Orthorhombic CaPdZn from first principles

CaPdZn was derived from CaPdCu (Imma) by replacing Cu by Zn.

Method
We optimised the atoms and lattice with plane-wave r2SCAN, keeping the symmetry. For comparison we relaxed it with the hybrid HSE06.

Computing times, on virtual CPUs of a shared AMD EPYC server
Method | k-points | One run
r2SCAN | 10×10×10 | 95 s on 1 CPU
r2SCAN+rVV10+SOC | 10×10×10 | 98 s on 8 CPUs
HSE06 | 8×8×8 | 46 s on 8 CPUs
One run is the wall time to compute the 6-atom cell from scratch, at fixed geometry with those k-points, plus any analysis of its bands, orbitals and charges, which differs between methods.

The plasma energy is the unscreened one, from the bands' slopes on the Fermi surface, which was sampled on a fine grid of its own, and not on the k-mesh. It is not the plasmon's energy, which is shifted by transitions between bands. Among metals that have been measured, Drude fits to optical data mostly come within 10% of such values for simple and noble metals. They are up to about 40% lower for transition metals and their compounds, and lower still for strongly correlated ones. The mean over directions is a root mean square. The resistivity is only the part that phonons cause in a perfect, ordered crystal, by the Boltzmann equation with harmonic phonons and no thermal expansion. In tests, half of 74 compounds measured 1.1 to 2 times r2SCAN's value, or 1.2 to 2.1 times PBEsol's, in part from their defects. A quarter measured more, carbides often several times as much, and a few about a third less than was computed. The mean over directions is the inverse of the mean conductivity, and is near a polycrystal's value. HSE06 tends to make a metal's bands too wide and its moments too large, so a GGA is often nearer to measurement.

Properties
Property | r2SCAN | HSE06
Formation energy (eV/atom) | −0.601 | −0.640
Volume per atom (Å³) | 18.84 | 19.45
Resistivity from phonons at 300 K (mean over directions), in μΩ cm | 18.59 | n/a
Drude plasma energy (mean over directions), in eV | 5.01 | n/a

It has no band gap in r2SCAN. It has none in HSE06 either.

Stability
At 0 K, r2SCAN finds no imaginary vibration in a supercell of 48 atoms.

Structure
The crystal is orthorhombic (Imma). Its primitive cell in extended XYZ format, in Å:
6
Lattice="-2.6307 2.8328 3.7927 2.6307 -2.8328 3.7927 2.6307 2.8328 -3.7927" pbc="T T T"
Ca 2.631 1.416 0.956
Ca 0 1.416 2.837
Zn 1.315 -1.416 1.896
Zn 1.315 1.416 -1.896
Pd 0 2.833 0
Pd 0 0 0